Relaxed structures: AuAlSnSe4

The Al and Au atoms of AuAlSnSe4 were arranged in different patterns on the sites that they share. All patterns used one cell of 21 atoms with 6 of these sites, and the atoms and the lattice relaxed.

AuAlSnSe4 (C2), I-4 order, relaxed in PBEsol (VASP):
{"group": "C2", "cell": {"a": 8.02, "b": 11.156, "c": 5.674, "beta": 134.96}, "sites": [["Al", "2a", 0, 0.5001, 0], ["Au", "2a", 0, 0.0001, 0], ["Se", "4c", 0.2112, 0.6316, 0.4743], ["Se", "4c", 0.2372, 0.8683, 0.9486], ["Sn", "2b", 0, 0.2501, 0.5]]}

AuAlSnSe4 (C2), I-4 order, relaxed in LDA (GPAW):
{"group": "C2", "cell": {"a": 7.912, "b": 11.061, "c": 5.597, "beta": 134.95}, "sites": [["Al", "2a", 0, 0.5001, 0], ["Au", "2a", 0, 0, 0], ["Se", "4c", 0.2082, 0.6331, 0.4738], ["Se", "4c", 0.2348, 0.8668, 0.9432], ["Sn", "2b", 0, 0.2501, 0.5]]}

AuAlSnSe4 (C2), C2 order, relaxed in LDA (GPAW):
{"group": "C2", "cell": {"a": 7.862, "b": 11.148, "c": 12.564, "beta": 108.1}, "sites": [["Al", "2a", 0, 0.6526, 0], ["Al", "4c", 0.1542, 0.6585, 0.3267], ["Au", "2a", 0, 0.1855, 0], ["Au", "4c", 0.1341, 0.1827, 0.3517], ["Se", "4c", 0.0678, 0.7885, 0.1598], ["Se", "4c", 0.085, 0.5409, 0.6538], ["Se", "4c", 0.1107, 0.029, 0.6875], ["Se", "4c", 0.1347, 0.2986, 0.1783], ["Se", "4c", 0.2317, 0.303, 0.5291], ["Se", "4c", 0.243, 0.0328, 0.9837], ["Sn", "2b", 0, 0.9156, 0.5], ["Sn", "4c", 0.1397, 0.4141, 0.8321]]}

AuAlSnSe4 (P1), relaxed in LDA (GPAW):
21
Lattice="2.6666 2.7366 -5.5578 2.7719 2.7837 5.6339 11.0347 -5.6811 0.0863" pbc="T T T"
Se 12.574 -1.471 -4.087
Se 3.879 1.106 -4.115
Sn 5.872 2.589 -3.034
Sn 10.988 -2.819 -2.634
Se 15.132 -1.438 -1.385
Se 6.964 0.971 -1.277
Se 1.601 1.303 -1.257
Se 9.564 -1.413 -1.111
Au 7.739 -2.989 -0.128
Au 11.083 0.493 -0.057
Al 8.097 2.549 0.054
Al 5.457 5.452 0.099
Al 13.843 -2.728 0.194
Au 5.189 -0.094 0.393
Se 12.294 -1.48 1.496
Se 9.561 1.535 1.644
Se 4.411 2.019 1.6
Se 6.561 -1.793 1.678
Sn 8.169 -0.277 2.935
Se 10.07 -1.826 3.694
Se 6.613 1.371 4.242
